Relaxed structures: NaZnAs

Biaxial strain was applied to NaZnAs in the (001) plane. Positive strain is tensile. Indices refer to the conventional cell of the ordered crystal (P4/nmm). The atoms and the rest of the lattice relaxed, so that the only stress is the imposed one.

NaZnAs (P4/nmm), relaxed in PBEsol (VASP):
{"group": "P4/nmm", "origin": 2, "cell": {"a": 4.123, "c": 7.042}, "sites": [["As", "2c", 0.25, 0.25, 0.2177], ["Na", "2c", 0.25, 0.25, 0.649], ["Zn", "2a", 0.25, 0.75, 0]]}

NaZnAs (P4/nmm), -0.75% biaxial strain in the (001) plane, relaxed in PBEsol (VASP):
{"group": "P4/nmm", "origin": 2, "cell": {"a": 4.092, "c": 7.075}, "sites": [["As", "2c", 0.25, 0.25, 0.2181], ["Na", "2c", 0.25, 0.25, 0.6485], ["Zn", "2a", 0.25, 0.75, 0]]}

NaZnAs (P4/nmm), -1.5% biaxial strain in the (001) plane, relaxed in PBEsol (VASP):
{"group": "P4/nmm", "origin": 2, "cell": {"a": 4.061, "c": 7.109}, "sites": [["As", "2c", 0.25, 0.25, 0.2185], ["Na", "2c", 0.25, 0.25, 0.648], ["Zn", "2a", 0.25, 0.75, 0]]}

NaZnAs (P4/nmm), -2.25% biaxial strain in the (001) plane, relaxed in PBEsol (VASP):
{"group": "P4/nmm", "origin": 2, "cell": {"a": 4.031, "c": 7.143}, "sites": [["As", "2c", 0.25, 0.25, 0.2188], ["Na", "2c", 0.25, 0.25, 0.6475], ["Zn", "2a", 0.25, 0.75, 0]]}

NaZnAs (P4/nmm), -2.25% biaxial strain in the (001) plane, other dimensions held, relaxed in PBEsol (VASP):
{"group": "P4/nmm", "origin": 2, "cell": {"a": 4.031, "c": 7.042}, "sites": [["As", "2c", 0.25, 0.25, 0.2209], ["Na", "2c", 0.25, 0.25, 0.6472], ["Zn", "2a", 0.25, 0.75, 0]]}
